Triclinic Cd4ZnHgSSe5 from first principles

This crystal was modelled from Cd4Hg2SSe5 (Cm; itself made from CdSe by substitution) by replacing 50% of the Hg by Zn in an ordered pattern.

How was it computed?
Our DFT code relaxed the cell in r2SCAN, with our DFT code's soft PAW datasets, plane waves to 500 eV, Gaussian smearing of 0.02 eV. That geometry also served for the hybrid HSE03 (VASP).

Computing times, on virtual CPUs of a shared Intel Xeon (Granite Rapids) server
Method | k-points | One run
r2SCAN (our DFT code) | 3×3×2 | 2.9 min on 8 CPUs
r2SCAN (VASP) | 3×3×2 | not given
mBJ (VASP) | 3×3×2 | not given
HSE03 (VASP) | 2×2×1 | not given
One run is the wall time to compute the 24-atom cell from scratch, at fixed geometry with those k-points, plus any analysis of its bands, orbitals and charges, which differs between methods.

Spin-orbit coupling is left out of the properties listed below, though the crystal holds Hg. The formation energy's elemental references include the S8 molecule.

Where are the atoms?
The crystal is triclinic (P1). Its primitive cell in fractional coordinates:
a, b, c = 8.155, 8.517, 10.994 Å; α, β, γ = 112.88°, 82.18°, 74.85°
S 0.143 0.8352 0.7419
S 0.1367 0.3335 0.735
Se 0.4564 0.8357 0.3971
Se 0.4756 0.3327 0.4077
Se 0.3608 0.6548 0.0229
Se 0.368 0.1756 0.0055
Se 0.0329 0.6824 0.3494
Se 0.0425 0.1449 0.3403
Se 0.7952 0.3337 0.0635
Se 0.8095 0.8289 0.0652
Se 0.6999 0.6631 0.674
Se 0.6852 0.1796 0.6991
Cd 0.7758 0.6683 0.2242
Cd 0.7817 0.1647 0.2201
Cd 0.8976 0.8422 0.6209
Cd 0.8952 0.3262 0.6094
Cd 0.4349 0.6748 0.5579
Cd 0.4378 0.1671 0.5634
Cd 0.1086 0.1681 0.8821
Cd 0.1184 0.6577 0.8817
Zn 0.2244 0.8275 0.2733
Zn 0.5545 0.338 0.9495
Hg 0.2245 0.3354 0.2755
Hg 0.5478 0.8302 0.9438

What does the calculation predict?
Property | r2SCAN | HSE03
Band gap (eV) | 0.89 | 1.22
Formation energy (eV/atom) | −0.694 | n/a
Volume per atom (Å³) | 27.26 | n/a
Harmonic-mean electron mass (m_e) | 0.088 | n/a

In r2SCAN the gap is direct in this ordered cell; the valence edge is mainly Se p; the conduction edge is mainly Cd s and Se s. PBE in our DFT code disagrees on the band gap, giving 0.38 eV. mBJ in the program VASP disagrees on the band gap, giving 1.70 eV.

What is known of its stability?
At 0 K, the machine-learned potential PET-OMat-S+D3(BJ) finds no imaginary vibration at the zone centre.